Computed properties of ZrFe5B2 (Immm)

This crystal was derived from HfFe5B2 (Immm) by replacing Hf by Zr.

Method
We optimised the atoms and lattice with plane-wave r2SCAN in VASP, keeping the symmetry. We then ran MS-B86bl (VASP) on the result. For comparison we relaxed it with PBEsol (GPAW) and the machine-learned potential PET-OMat-S.

Computing times, on virtual CPUs of a shared AMD EPYC server
Method | k-points | One run
r2SCAN (VASP) | 13×13×13 | not given
r2SCAN (GPAW) | 13×13×13 | 22 min on 8 CPUs
PBEsol (GPAW) | 13×13×13 | 11 min on 8 CPUs
MS-B86bl (VASP) | 13×13×13 | not given
PET-OMat-S | n/a | under 1 s on 1 CPU
PBEsol+DMFT (w2dynamics) | 12×12×12 | not given
One run is the wall time to compute the 8-atom cell from scratch, at fixed geometry with those k-points, plus any analysis of its bands, orbitals and charges, which differs between methods. DMFT's k-points and times are for primitive cells, which can have fewer atoms, and one run covers its bands and all the iterations of its loop.

r2SCAN tends to overstate a metal's moments. MS-B86bl is a meta-GGA “made simple”, meant for molecules on metals. The density of states is a broadened average over interpolated bands, and can be 20% or more from the value at the Fermi level itself. The spins were started parallel, and another order may lie lower.

Structure
The crystal is orthorhombic, Immm (No. 71), with a = 3.207 Å, b = 6.586 Å, c = 8.473 Å. Its sites are B 4j (1/2, 0, 0.240); Fe 2d (0, 1/2, 0), 8l (0, 0.186, 0.340); Zr 2a (0, 0, 0).

Stability
At 0 K, PET-OMat-S finds no imaginary vibration in a supercell of 64 atoms.

Properties
Property | r2SCAN | PBEsol | PET-OMat-S | MS-B86bl
Formation energy (eV/atom) | −0.291 | −0.379 | −0.335 | n/a
Spin moment per atom (μB) | 1.36 | 1.11 | n/a | 1.25
Volume per atom (Å³) | 11.18 | 10.76 | 11.06 | n/a
Bulk modulus (GPa) | n/a | n/a | 169 | n/a
Density of states at E_F (states/eV per atom) | 0.33 | 0.68 | n/a | 0.48

It has no band gap in r2SCAN, and the states at the Fermi level are mainly Fe d. Dynamical mean-field theory (PBEsol+DMFT in w2dynamics; U = 6.6 eV and J = 0.82 eV on Fe d) describes the paramagnet at 600 K. Such results depend on U and J. The paramagnet is a bad metal, in which d electrons of Fe scatter too strongly to form quasiparticles, so it has no mass enhancement. It has unscreened d moments of up to 1.4 μB.